Relaxed structures: NaHF2

In NaHF2, one Na atom in 8 was replaced by Mg, Cd or Pb. All runs used one cell of 32 atoms, in which the atoms and the lattice relaxed.

NaHF2 (R-3m), relaxed in PBEsol (GPAW):
{"group": "R-3m", "cell": {"a": 3.475, "c": 13.739}, "sites": [["F", "6c", 0, 0, 0.4167], ["H", "3b", 0, 0, 0.5], ["Na", "3a", 0, 0, 0]]}

Mg substituting for Na in NaHF2 (R-3m), 1 in 8, relaxed in r2SCAN (VASP):
{"group": "R-3m", "cell": {"a": 6.885, "c": 27.099}, "sites": [["F", "6c", 0, 0, 0.2085], ["F", "6c", 0, 0, 0.293], ["F", "18h", 0.0033, 0.5017, 0.7904], ["F", "18h", 0.047, 0.5235, 0.7058], ["H", "6c", 0, 0, 0.2504], ["H", "18h", 0.0237, 0.5119, 0.7511], ["Mg", "3a", 0, 0, 0], ["Na", "3b", 0, 0, 0.5], ["Na", "9d", 0, 0.5, 0.5], ["Na", "9e", 0, 0.5, 0]]}

Mg substituting for Na in NaHF2 (R-3m), 1 in 8, relaxed in PBEsol (GPAW):
{"group": "R-3m", "cell": {"a": 7.013, "c": 27.164}, "sites": [["F", "6c", 0, 0, 0.2087], ["F", "6c", 0, 0, 0.2935], ["F", "18h", 0.0028, 0.5014, 0.7905], ["F", "18h", 0.0484, 0.5242, 0.7059], ["H", "6c", 0, 0, 0.2506], ["H", "18h", 0.025, 0.5125, 0.7508], ["Mg", "3a", 0, 0, 0], ["Na", "3b", 0, 0, 0.5], ["Na", "9d", 0, 0.5, 0.5], ["Na", "9e", 0, 0.5, 0]]}

Cd substituting for Na in NaHF2 (R-3m), 1 in 8, spin-polarized, relaxed in r2SCAN (VASP):
{"group": "R-3m", "cell": {"a": 6.945, "c": 27.587}, "sites": [["Cd", "3a", 0, 0, 0], ["F", "6c", 0, 0, 0.2078], ["F", "6c", 0, 0, 0.2905], ["F", "18h", 0.001, 0.5005, 0.207], ["F", "18h", 0.0327, 0.5163, 0.2893], ["H", "6c", 0, 0, 0.2496], ["H", "18h", 0.016, 0.508, 0.2476], ["Na", "3b", 0, 0, 0.5], ["Na", "9d", 0, 0.5, 0.5], ["Na", "9e", 0, 0.5, 0]]}

Cd substituting for Na in NaHF2 (R-3m), 1 in 8, spin-polarized, relaxed in PBEsol (GPAW):
{"group": "R-3m", "cell": {"a": 7.077, "c": 27.59}, "sites": [["Cd", "3a", 0, 0, 0], ["F", "6c", 0, 0, 0.2076], ["F", "6c", 0, 0, 0.2907], ["F", "18h", 0.0007, 0.5004, 0.207], ["F", "18h", 0.0262, 0.5131, 0.2898], ["H", "6c", 0, 0, 0.2496], ["H", "18h", 0.0121, 0.506, 0.2478], ["Na", "3b", 0, 0, 0.5], ["Na", "9d", 0, 0.5, 0.5], ["Na", "9e", 0, 0.5, 0]]}

Pb substituting for Na in NaHF2 (R-3m), 1 in 8, spin-polarized, relaxed in r2SCAN (VASP) (doubtful):
{"group": "R-3m", "cell": {"a": 7.209, "c": 26.626}, "sites": [["F", "6c", 0, 0, 0.2038], ["F", "6c", 0, 0, 0.2893], ["F", "18h", 0.0072, 0.5036, 0.2076], ["F", "18h", 0.0473, 0.5237, 0.2929], ["H", "6c", 0, 0, 0.2478], ["H", "18h", 0.0229, 0.5114, 0.2487], ["Na", "3b", 0, 0, 0.5], ["Na", "9d", 0, 0.5, 0.5], ["Na", "9e", 0, 0.5, 0], ["Pb", "3a", 0, 0, 0]]}

Pb substituting for Na in NaHF2 (R-3m), 1 in 8, spin-polarized, relaxed in PBEsol (GPAW):
{"group": "R-3m", "cell": {"a": 7.316, "c": 26.699}, "sites": [["F", "6c", 0, 0, 0.2037], ["F", "6c", 0, 0, 0.2894], ["F", "18h", 0.0067, 0.5034, 0.2077], ["F", "18h", 0.0407, 0.5203, 0.2934], ["H", "6c", 0, 0, 0.2476], ["H", "18h", 0.0189, 0.5095, 0.2491], ["Na", "3b", 0, 0, 0.5], ["Na", "9d", 0, 0.5, 0.5], ["Na", "9e", 0, 0.5, 0], ["Pb", "3a", 0, 0, 0]]}
